Relaxed structures: ErFeC2

In ErFeC2, every Er atom was replaced by Sc or Y. Each began in the structure of ErFeC2, and the atoms and the lattice relaxed within its symmetry.

ErFeC2 (Amm2), spin-polarized, relaxed in PBEsol (our DFT code):
{"group": "Amm2", "cell": {"a": 3.614, "b": 4.477, "c": 5.732}, "sites": [["C", "4e", 0.5, 0.1574, 0.289], ["Er", "2a", 0, 0, 0.9993], ["Fe", "2b", 0.5, 0, 0.6064]]}

ErFeC2 (Amm2), spin-polarized, relaxed in SOGGA11 (VASP):
{"group": "Amm2", "cell": {"a": 3.732, "b": 4.537, "c": 5.863}, "sites": [["C", "4e", 0.5, 0.1538, 0.2881], ["Er", "2a", 0, 0, 0.0007], ["Fe", "2b", 0.5, 0, 0.6068]]}

ErFeC2 (Amm2), spin-polarized, relaxed in r2SCAN (VASP) (doubtful):
{"group": "Amm2", "cell": {"a": 3.565, "b": 4.532, "c": 5.969}, "sites": [["C", "4e", 0.5, 0.155, 0.291], ["Er", "2a", 0, 0, 0.0017], ["Fe", "2b", 0.5, 0, 0.5999]]}

ErFeC2 (Amm2), spin-polarized, relaxed in HSE03 (our DFT code) (doubtful):
{"group": "Amm2", "cell": {"a": 3.609, "b": 4.538, "c": 5.998}, "sites": [["C", "4e", 0.5, 0.155, 0.2895], ["Er", "2a", 0, 0, 0.0105], ["Fe", "2b", 0.5, 0, 0.5942]]}

ErFeC2 (Amm2), spin-polarized, relaxed in HSE06 (our DFT code) (doubtful):
{"group": "Amm2", "cell": {"a": 3.611, "b": 4.536, "c": 5.995}, "sites": [["C", "4e", 0.5, 0.1551, 0.2894], ["Er", "2a", 0, 0, 0.0109], ["Fe", "2b", 0.5, 0, 0.5939]]}

ScFeC2 (Amm2), spin-polarized, relaxed in PBEsol (our DFT code):
{"group": "Amm2", "cell": {"a": 3.192, "b": 4.456, "c": 5.759}, "sites": [["C", "4e", 0.5, 0.1568, 0.2905], ["Fe", "2b", 0.5, 0, 0.6058], ["Sc", "2a", 0, 0, 0.9968]]}

ScFeC2 (Amm2), spin-polarized, relaxed in SOGGA11 (VASP):
{"group": "Amm2", "cell": {"a": 3.311, "b": 4.5, "c": 5.83}, "sites": [["C", "4e", 0.5, 0.1546, 0.2891], ["Fe", "2b", 0.5, 0, 0.6064], ["Sc", "2a", 0, 0, 0.999]]}

ScFeC2 (Amm2), spin-polarized, relaxed in HSE03 (our DFT code) (doubtful):
{"group": "Amm2", "cell": {"a": 3.246, "b": 4.489, "c": 5.931}, "sites": [["C", "4e", 0.5, 0.1557, 0.2891], ["Fe", "2b", 0.5, 0, 0.5941], ["Sc", "2a", 0, 0, 0.0114]]}

ScFeC2 (Amm2), spin-polarized, relaxed in HSE06 (our DFT code) (doubtful):
{"group": "Amm2", "cell": {"a": 3.184, "b": 4.475, "c": 5.974}, "sites": [["C", "4e", 0.5, 0.1538, 0.2903], ["Fe", "2b", 0.5, 0, 0.5961], ["Sc", "2a", 0, 0, 0.0069]]}

YFeC2 (Amm2), spin-polarized, relaxed in SOGGA11 (VASP):
{"group": "Amm2", "cell": {"a": 3.709, "b": 4.537, "c": 5.883}, "sites": [["C", "4e", 0.5, 0.1546, 0.2884], ["Fe", "2b", 0.5, 0, 0.6057], ["Y", "2a", 0, 0, 0.0011]]}

YFeC2 (Amm2), spin-polarized, relaxed in r2SCAN (VASP) (doubtful):
{"group": "Amm2", "cell": {"a": 3.624, "b": 4.543, "c": 5.977}, "sites": [["C", "4e", 0.5, 0.1547, 0.2912], ["Fe", "2b", 0.5, 0, 0.6012], ["Y", "2a", 0, 0, 0.0001]]}

YFeC2 (Amm2), spin-polarized, relaxed in HSE03 (our DFT code) (doubtful):
{"group": "Amm2", "cell": {"a": 3.664, "b": 4.535, "c": 6.03}, "sites": [["C", "4e", 0.5, 0.1549, 0.2896], ["Fe", "2b", 0.5, 0, 0.5921], ["Y", "2a", 0, 0, 0.0123]]}

YFeC2 (Amm2), spin-polarized, relaxed in HSE06 (our DFT code) (doubtful):
{"group": "Amm2", "cell": {"a": 3.661, "b": 4.527, "c": 6.035}, "sites": [["C", "4e", 0.5, 0.1552, 0.2898], ["Fe", "2b", 0.5, 0, 0.5917], ["Y", "2a", 0, 0, 0.0124]]}

ScFeC2 (Amm2), held on the lattice of ErFeC2, spin-polarized, relaxed in PBEsol (our DFT code):
{"group": "Amm2", "cell": {"a": 3.615, "b": 4.477, "c": 5.732}, "sites": [["C", "4e", 0.5, 0.1566, 0.2873], ["Fe", "2b", 0.5, 0, 0.6086], ["Sc", "2a", 0, 0, 0.0003]]}

ScFeC2 (Amm2), held on the lattice of ErFeC2, spin-polarized, relaxed in SOGGA11 (VASP):
{"group": "Amm2", "cell": {"a": 3.73, "b": 4.538, "c": 5.864}, "sites": [["C", "4e", 0.5, 0.1535, 0.2849], ["Fe", "2b", 0.5, 0, 0.6081], ["Sc", "2a", 0, 0, 0.0057]]}

ScFeC2 (Amm2), held on the lattice of ErFeC2, spin-polarized, relaxed in HSE03 (our DFT code) (doubtful):
{"group": "Amm2", "cell": {"a": 3.609, "b": 4.538, "c": 5.997}, "sites": [["C", "4e", 0.5, 0.1539, 0.2829], ["Fe", "2b", 0.5, 0, 0.5905], ["Sc", "2a", 0, 0, 0.0272]]}

ScFeC2 (Amm2), held on the lattice of ErFeC2, spin-polarized, relaxed in HSE06 (our DFT code) (doubtful):
{"group": "Amm2", "cell": {"a": 3.61, "b": 4.536, "c": 5.995}, "sites": [["C", "4e", 0.5, 0.1539, 0.2828], ["Fe", "2b", 0.5, 0, 0.5902], ["Sc", "2a", 0, 0, 0.0278]]}
